Relaxed structures: Li2InGaSe4

A uniaxial stress strained Li2InGaSe4 along [001]. Positive strain is tensile. The atoms and the rest of the lattice relaxed, so that the only stress is the imposed one.

Li2InGaSe4 (I-4), relaxed in rev-vdW-DF2 (VASP):
{"group": "I-4", "cell": {"a": 5.929, "c": 11.369}, "sites": [["Ga", "2c", 0, 0.5, 0.25], ["In", "2b", 0, 0, 0.5], ["Li", "2a", 0, 0, 0], ["Li", "2d", 0, 0.5, 0.75], ["Se", "8g", 0.2346, 0.2517, 0.1308]]}

Li2InGaSe4 (I-4), relaxed in r2SCAN+D3(BJ) (our DFT code):
{"group": "I-4", "cell": {"a": 5.877, "c": 11.242}, "sites": [["Ga", "2c", 0, 0.5, 0.25], ["In", "2b", 0, 0, 0.5], ["Li", "2a", 0, 0, 0], ["Li", "2d", 0, 0.5, 0.75], ["Se", "8g", 0.2344, 0.2535, 0.1308]]}

Li2InGaSe4 (I-4), +1% uniaxial strain along [001], relaxed in r2SCAN (our DFT code):
{"group": "I-4", "cell": {"a": 5.905, "c": 11.407}, "sites": [["Ga", "2c", 0, 0.5, 0.25], ["In", "2b", 0, 0, 0.5], ["Li", "2a", 0, 0, 0], ["Li", "2d", 0, 0.5, 0.75], ["Se", "8g", 0.2345, 0.256, 0.1308]]}

Li2InGaSe4 (I-4), +1% uniaxial strain along [001], relaxed in PBEsol (our DFT code):
{"group": "I-4", "cell": {"a": 5.867, "c": 11.354}, "sites": [["Ga", "2c", 0, 0.5, 0.25], ["In", "2b", 0, 0, 0.5], ["Li", "2a", 0, 0, 0], ["Li", "2d", 0, 0.5, 0.75], ["Se", "8g", 0.2348, 0.2531, 0.1308]]}

Li2InGaSe4 (I-4), +1% uniaxial strain along [001], relaxed in rev-vdW-DF2 (VASP):
{"group": "I-4", "cell": {"a": 5.904, "c": 11.48}, "sites": [["Ga", "2c", 0, 0.5, 0.25], ["In", "2b", 0, 0, 0.5], ["Li", "2a", 0, 0, 0], ["Li", "2d", 0, 0.5, 0.75], ["Se", "8g", 0.2347, 0.2513, 0.1308]]}

Li2InGaSe4 (I-4), +2% uniaxial strain along [001], relaxed in r2SCAN (our DFT code):
{"group": "I-4", "cell": {"a": 5.88, "c": 11.52}, "sites": [["Ga", "2c", 0, 0.5, 0.25], ["In", "2b", 0, 0, 0.5], ["Li", "2a", 0, 0, 0], ["Li", "2d", 0, 0.5, 0.75], ["Se", "8g", 0.2346, 0.2557, 0.1308]]}

Li2InGaSe4 (I-4), +2% uniaxial strain along [001], relaxed in PBEsol (our DFT code):
{"group": "I-4", "cell": {"a": 5.842, "c": 11.466}, "sites": [["Ga", "2c", 0, 0.5, 0.25], ["In", "2b", 0, 0, 0.5], ["Li", "2a", 0, 0, 0], ["Li", "2d", 0, 0.5, 0.75], ["Se", "8g", 0.2348, 0.2527, 0.1308]]}

Li2InGaSe4 (I-4), +2% uniaxial strain along [001], relaxed in rev-vdW-DF2 (VASP):
{"group": "I-4", "cell": {"a": 5.88, "c": 11.594}, "sites": [["Ga", "2c", 0, 0.5, 0.25], ["In", "2b", 0, 0, 0.5], ["Li", "2a", 0, 0, 0], ["Li", "2d", 0, 0.5, 0.75], ["Se", "8g", 0.2347, 0.251, 0.1308]]}

Li2InGaSe4 (I-4), +3% uniaxial strain along [001], relaxed in r2SCAN (our DFT code):
{"group": "I-4", "cell": {"a": 5.856, "c": 11.633}, "sites": [["Ga", "2c", 0, 0.5, 0.25], ["In", "2b", 0, 0, 0.5], ["Li", "2a", 0, 0, 0], ["Li", "2d", 0, 0.5, 0.75], ["Se", "8g", 0.2347, 0.2555, 0.1308]]}

Li2InGaSe4 (I-4), +3% uniaxial strain along [001], relaxed in PBEsol (our DFT code):
{"group": "I-4", "cell": {"a": 5.818, "c": 11.579}, "sites": [["Ga", "2c", 0, 0.5, 0.25], ["In", "2b", 0, 0, 0.5], ["Li", "2a", 0, 0, 0], ["Li", "2d", 0, 0.5, 0.75], ["Se", "8g", 0.2349, 0.2524, 0.1308]]}

Li2InGaSe4 (I-4), +3% uniaxial strain along [001], relaxed in rev-vdW-DF2 (VASP):
{"group": "I-4", "cell": {"a": 5.856, "c": 11.708}, "sites": [["Ga", "2c", 0, 0.5, 0.25], ["In", "2b", 0, 0, 0.5], ["Li", "2a", 0, 0, 0], ["Li", "2d", 0, 0.5, 0.75], ["Se", "8g", 0.2348, 0.2507, 0.1309]]}

Li2InGaSe4 (I-4), +3% uniaxial strain along [001], relaxed in r2SCAN+D3(BJ) (our DFT code):
{"group": "I-4", "cell": {"a": 5.804, "c": 11.578}, "sites": [["Ga", "2c", 0, 0.5, 0.25], ["In", "2b", 0, 0, 0.5], ["Li", "2a", 0, 0, 0], ["Li", "2d", 0, 0.5, 0.75], ["Se", "8g", 0.2346, 0.2526, 0.1308]]}

Li2InGaSe4 (I-4), +3% uniaxial strain along [001], other dimensions held, relaxed in r2SCAN (our DFT code):
{"group": "I-4", "cell": {"a": 5.93, "c": 11.633}, "sites": [["Ga", "2c", 0, 0.5, 0.25], ["In", "2b", 0, 0, 0.5], ["Li", "2a", 0, 0, 0], ["Li", "2d", 0, 0.5, 0.75], ["Se", "8g", 0.2347, 0.2589, 0.1308]]}

Li2InGaSe4 (I-4), +3% uniaxial strain along [001], other dimensions held, relaxed in PBEsol (our DFT code):
{"group": "I-4", "cell": {"a": 5.892, "c": 11.579}, "sites": [["Ga", "2c", 0, 0.5, 0.25], ["In", "2b", 0, 0, 0.5], ["Li", "2a", 0, 0, 0], ["Li", "2d", 0, 0.5, 0.75], ["Se", "8g", 0.235, 0.256, 0.1308]]}

Li2InGaSe4 (I-4), +3% uniaxial strain along [001], other dimensions held, relaxed in rev-vdW-DF2 (VASP):
{"group": "I-4", "cell": {"a": 5.93, "c": 11.708}, "sites": [["Ga", "2c", 0, 0.5, 0.25], ["In", "2b", 0, 0, 0.5], ["Li", "2a", 0, 0, 0], ["Li", "2d", 0, 0.5, 0.75], ["Se", "8g", 0.2348, 0.254, 0.1308]]}
